Relaxed structures: Mn3Sn

In Mn3Sn, one Sn atom in 6 was replaced by Be, Y or Lu. All runs used one cell of 24 atoms, in which the atoms and the lattice relaxed.

Be substituting for Sn in Mn3Sn (P63/mmc), 1 in 6, spin-polarized, relaxed in PBEsol:
{"group": "R32", "cell": {"a": 9.142, "c": 12.611}, "sites": [["Be", "3a", 0, 0, 0], ["Mn", "9d", 0, 0.522, 0], ["Mn", "9e", 0, 0.8093, 0.5], ["Mn", "18f", 0.0013, 0.8312, 0.8411], ["Mn", "18f", 0.0129, 0.5204, 0.6651], ["Sn", "6c", 0, 0, 0.3347], ["Sn", "9e", 0, 0.3323, 0.5]]}

Be substituting for Sn in Mn3Sn (P63/mmc), 1 in 6, spin-polarized, relaxed in r2SCAN (doubtful):
{"group": "R32", "cell": {"a": 9.877, "c": 13.72}, "sites": [["Be", "3b", 0, 0, 0.5], ["Mn", "9d", 0, 0.8287, 0], ["Mn", "9e", 0, 0.5079, 0.5], ["Mn", "18f", 0.001, 0.8349, 0.3398], ["Mn", "18f", 0.0074, 0.5039, 0.1663], ["Sn", "6c", 0, 0, 0.1678], ["Sn", "9d", 0, 0.3323, 0]]}

Be substituting for Sn in Mn3Sn (P63/mmc), 1 in 6, spin-polarized, relaxed in HSEsol (doubtful):
{"group": "R32", "cell": {"a": 10.1, "c": 13.948}, "sites": [["Be", "3b", 0, 0, 0.5], ["Mn", "9d", 0, 0.8288, 0], ["Mn", "9e", 0, 0.5087, 0.5], ["Mn", "18f", 0.0006, 0.8342, 0.3388], ["Mn", "18f", 0.0075, 0.505, 0.1659], ["Sn", "6c", 0, 0, 0.1676], ["Sn", "9d", 0, 0.3319, 0]]}

Be substituting for Sn in Mn3Sn (P63/mmc), 1 in 6, spin-polarized, relaxed in HSE06 (doubtful):
{"group": "R32", "cell": {"a": 10.254, "c": 14.173}, "sites": [["Be", "3b", 0, 0, 0.5], ["Mn", "9d", 0, 0.8289, 0], ["Mn", "9e", 0, 0.5082, 0.5], ["Mn", "18f", 0.001, 0.8346, 0.3387], ["Mn", "18f", 0.0083, 0.5053, 0.166], ["Sn", "6c", 0, 0, 0.1677], ["Sn", "9d", 0, 0.3318, 0]]}

Y substituting for Sn in Mn3Sn (P63/mmc), 1 in 6, spin-polarized, relaxed in PBEsol:
{"group": "R32", "cell": {"a": 9.407, "c": 12.751}, "sites": [["Mn", "9d", 0, 0.8256, 0], ["Mn", "9e", 0, 0.5138, 0.5], ["Mn", "18f", 0.0039, 0.8074, 0.6697], ["Mn", "18f", 0.008, 0.5223, 0.831], ["Sn", "6c", 0, 0, 0.1716], ["Sn", "9d", 0, 0.3378, 0], ["Y", "3b", 0, 0, 0.5]]}

Y substituting for Sn in Mn3Sn (P63/mmc), 1 in 6, spin-polarized, relaxed in HSEsol (doubtful):
{"group": "R32", "cell": {"a": 10.283, "c": 14.249}, "sites": [["Mn", "9d", 0, 0.83, 0], ["Mn", "9e", 0, 0.4976, 0.5], ["Mn", "18f", 0.0018, 0.5107, 0.8335], ["Mn", "18f", 0.0043, 0.8305, 0.6678], ["Sn", "6c", 0, 0, 0.1669], ["Sn", "9d", 0, 0.3372, 0], ["Y", "3b", 0, 0, 0.5]]}

Lu substituting for Sn in Mn3Sn (P63/mmc), 1 in 6, spin-polarized, relaxed in PBEsol:
{"group": "R32", "cell": {"a": 9.372, "c": 12.751}, "sites": [["Lu", "3b", 0, 0, 0.5], ["Mn", "9d", 0, 0.824, 0], ["Mn", "9e", 0, 0.5154, 0.5], ["Mn", "18f", 0.0028, 0.8102, 0.6682], ["Mn", "18f", 0.0058, 0.5202, 0.8317], ["Sn", "6c", 0, 0, 0.1708], ["Sn", "9d", 0, 0.3367, 0]]}
